Orthorhombic Sn3MoO8 from first principles

Sn3MoO8 was modelled from VO2 (P42/mnm) by replacing 25% of the V by Mo in an ordered pattern, then replacing V by Sn.

Method
We optimised the atoms and lattice with plane-wave PBEsol in VASP, keeping the symmetry. We then ran LAK (VASP) on the result. For comparison we relaxed it with the machine-learned potential PET-OMat-S.

Computing times, on virtual CPUs of a shared server
Method | k-points | One run
PBEsol (VASP) | 8×8×8 | 2.3 min on 6 CPUs
LAK (VASP) | 8×8×8 | 3.2 min on 6 CPUs
PET-OMat-S | n/a | under 1 s on 1 CPU
One run is the wall time to compute the 12-atom cell from scratch, at fixed geometry with those k-points, plus any analysis of its bands, orbitals and charges, which differs between methods.

The density of states is a broadened average over interpolated bands, and can be 20% or more from the value at the Fermi level itself.

Structure
The crystal is orthorhombic (Immm). Its primitive cell in extended XYZ format, in Å:
12
Lattice="4.7298 0.0013 3.2406 0.0013 4.7298 3.2406 -0.0013 -4.7298 3.2406" pbc="T T T"
O 1.394 -3.334 3.241
O 1.447 1.447 3.241
O 3.334 -1.394 3.241
O 3.283 -1.446 6.481
O 3.835 0.896 8.16
O 3.835 0.896 4.802
O 0.895 -0.895 4.92
O 0.895 -0.895 1.562
Mo 0 0 0
Sn 0 0 3.241
Sn 2.364 -2.364 4.88
Sn 2.366 2.366 4.842

Stability
At 0 K, PET-OMat-S finds no imaginary vibration at the zone centre.

Properties
Formation energy (eV/atom): PBEsol gives −1.762
Volume per atom (Å³): PBEsol gives 12.08, PET-OMat-S gives 12.44
Bulk modulus (GPa): PET-OMat-S gives 185
Density of states within 0.4 eV of E_F (states/eV per atom): PBEsol gives 0.33, LAK gives 0.23

It has no band gap in PBEsol, and the states at the Fermi level are mainly Mo d.